Relaxed structures: Ga2AlSb3

Biaxial strain was applied to Ga2AlSb3 in the (001) plane. Positive strain is tensile. The atoms and the rest of the lattice relaxed, so that the only stress is the imposed one.

Ga2AlSb3 (I-4m2), -1% biaxial strain in the (001) plane, relaxed in PBEsol (VASP):
{"group": "I-4m2", "cell": {"a": 4.3, "c": 18.507}, "sites": [["Al", "2a", 0, 0, 0], ["Ga", "4e", 0, 0, 0.3327], ["Sb", "2d", 0, 0.5, 0.75], ["Sb", "4f", 0, 0.5, 0.0843]]}

Ga2AlSb3 (I-4m2), -2% biaxial strain in the (001) plane, relaxed in PBEsol (VASP):
{"group": "I-4m2", "cell": {"a": 4.256, "c": 18.677}, "sites": [["Al", "2a", 0, 0, 0], ["Ga", "4e", 0, 0, 0.3327], ["Sb", "2d", 0, 0.5, 0.75], ["Sb", "4f", 0, 0.5, 0.0844]]}

Ga2AlSb3 (I-4m2), -3% biaxial strain in the (001) plane, relaxed in PBEsol (VASP):
{"group": "I-4m2", "cell": {"a": 4.213, "c": 18.846}, "sites": [["Al", "2a", 0, 0, 0], ["Ga", "4e", 0, 0, 0.3326], ["Sb", "2d", 0, 0.5, 0.75], ["Sb", "4f", 0, 0.5, 0.0844]]}

Ga2AlSb3 (I-4m2), -3% biaxial strain in the (001) plane, other dimensions held, relaxed in PBEsol (VASP):
{"group": "I-4m2", "cell": {"a": 4.213, "c": 18.336}, "sites": [["Al", "2a", 0, 0, 0], ["Ga", "4e", 0, 0, 0.3327], ["Sb", "2d", 0, 0.5, 0.75], ["Sb", "4f", 0, 0.5, 0.0844]]}
